Relaxed structures: ZrMoN2

Shear strain was applied to ZrMoN2 between [1-100] and [11-20]. The strain is the decrease of the right angle between them, in hundredths of a radian. Indices refer to the conventional cell of the ordered crystal (P-6m2). Only the atoms relaxed in the strained cells.

ZrMoN2 (P-6m2), +1.5% shear strain between [1-100] and [11-20], relaxed in PBEsol (VASP):
{"group": "Pm", "cell": {"a": 2.961, "b": 5.571, "c": 2.98, "beta": 119.35}, "sites": [["Mo", "1a", 0.3334, 0, 0.6655], ["N", "2c", 0, 0.2289, 0.9998], ["Zr", "1b", 0.6667, 0.5, 0.3349]]}

ZrMoN2 (P-6m2), +3% shear strain between [1-100] and [11-20], relaxed in PBEsol (VASP):
{"group": "Pm", "cell": {"a": 2.942, "b": 5.571, "c": 2.981, "beta": 118.71}, "sites": [["Mo", "1a", 0.3337, 0, 0.6644], ["N", "2c", 0.9998, 0.2288, 0.9995], ["Zr", "1b", 0.6667, 0.5, 0.3367]]}

ZrMoN2 (P-6m2), +4.5% shear strain between [1-100] and [11-20], relaxed in PBEsol (VASP):
{"group": "Pm", "cell": {"a": 2.922, "b": 5.571, "c": 2.981, "beta": 118.05}, "sites": [["Mo", "1a", 0.3342, 0, 0.6635], ["N", "2c", 0.9995, 0.2289, 0.999], ["Zr", "1b", 0.6667, 0.5, 0.3386]]}
